Relaxed structures: Zr2SnPtS8

Sheets with different numbers of layers were taken from layered Zr2SnPtS8, stacked as in the bulk. Each sheet stands free in vacuum, and its atoms and in-plane lattice relaxed.

A sheet of Zr2SnPtS8 (C2/m), 1 layer, relaxed in r2SCAN+D3(BJ) (VASP):
12
Lattice="7.2101 -0.0186 0 -3.5542 6.2733 0 0 0 16.0111" pbc="T T F"
S 1.743 1.079 6.516
S 5.364 1.157 6.596
S 3.727 4.115 6.568
S -0.102 4.159 6.596
Zr 0 0 8.006
Sn 3.605 -0.009 8.006
Pt -1.777 3.137 8.006
Zr 1.828 3.127 8.006
S -0.071 2.139 9.443
S 3.758 2.096 9.415
S -1.708 5.097 9.415
S 1.913 5.176 9.496

A sheet of Zr2SnPtS8 (C2/m), 2 layers, relaxed in r2SCAN+D3(BJ) (VASP):
24
Lattice="7.1883 -0.0128 0 -3.5384 6.2571 0 0 0 21.6775" pbc="T T F"
S 1.678 1.114 6.437
S 5.377 1.103 6.457
S -0.036 4.152 6.457
S 3.811 4.056 6.64
Sn 3.534 0.028 7.843
Pt -1.64 3.053 7.938
Zr 7.123 0.038 7.977
Zr 1.749 3.154 7.977
S 3.803 2.101 9.275
S -1.678 5.035 9.275
S 1.849 5.203 9.427
S 0.051 2.065 9.512
S 1.966 0.945 12.165
S 3.818 4.052 12.25
S 5.402 0.897 12.402
S 0.156 4.233 12.402
Zr 2.082 2.96 13.7
Zr -3.271 6.113 13.7
Pt 0.118 6.215 13.74
Sn -1.518 2.982 13.834
S 1.855 5.199 15.037
S 0.339 1.897 15.241
S 3.827 1.894 15.22
S -1.486 5.115 15.22
